Tetragonal BaSrNbTiO6 from first principles

BaSrNbTiO6 was modelled from BaSrHfZrO6 (F-43m) by rearranging the Zr and Hf atoms into a pattern of space group P4/nmm, then replacing Zr by Ti, then replacing Hf by Nb.

The DFT code relaxed the cell in PBEsol, with the DFT code's soft PAW datasets, plane waves to 420 eV, Gaussian smearing of 0.1 eV. A copy was also relaxed with the machine-learned potential MACE-MPA-0.

Computing times, on virtual CPUs of a shared Intel Xeon (Granite Rapids) server
Method | k-points | One run
PBEsol | 6×6×4 | 79 s on 1 CPU
r2SCAN | 6×6×4 | 95 s on 2 CPUs
HSE06 | 3×3×2 | 5.8 min on 2 CPUs
MACE-MPA-0 | n/a | under 1 s on 1 CPU
One run is the wall time to compute the 20-atom cell from scratch, at fixed geometry with those k-points, plus any analysis of its bands, orbitals and charges, which differs between methods.

The density of states is a broadened average over interpolated bands, and can be 20% or more from the value at the Fermi level itself.

The crystal is tetragonal (P4/nmm). Its primitive cell in extended XYZ format, in Å:
20
Lattice="-5.648 0 0 0 -5.648 0 0 0 7.9863" pbc="T T T"
O 0 0 5.984
O -2.824 -2.824 2.013
O 0 0 2.013
O -2.824 -2.824 5.984
O -1.412 -1.412 3.999
O -4.236 -4.236 0.006
O -4.236 -4.236 3.999
O -1.412 -1.412 0.006
O -1.412 -4.236 3.999
O -4.236 -1.412 0.006
O -4.236 -1.412 3.999
O -1.412 -4.236 0.006
Sr -2.824 0 2.16
Sr 0 -2.824 5.838
Ti 0 0 3.999
Ti -2.824 -2.824 3.999
Nb -2.824 -2.824 0.006
Nb 0 0 0.006
Ba -2.824 0 5.926
Ba 0 -2.824 2.071

At 0 K, MACE-MPA-0 finds it unstable, with imaginary vibration at the zone centre (down to 51i cm⁻¹).

Property | Method and value
Formation energy (eV/atom) | PBEsol gives −3.106, MACE-MPA-0 gives −3.091
Volume per atom (Å³) | PBEsol gives 12.74, MACE-MPA-0 gives 13.39
Bulk modulus (GPa) | MACE-MPA-0 gives 164
Density of states within 0.4 eV of E_F (states/eV per atom) | PBEsol gives 0.20

It has no band gap in PBEsol, and the states at the Fermi level are mainly Ti d and Nb d.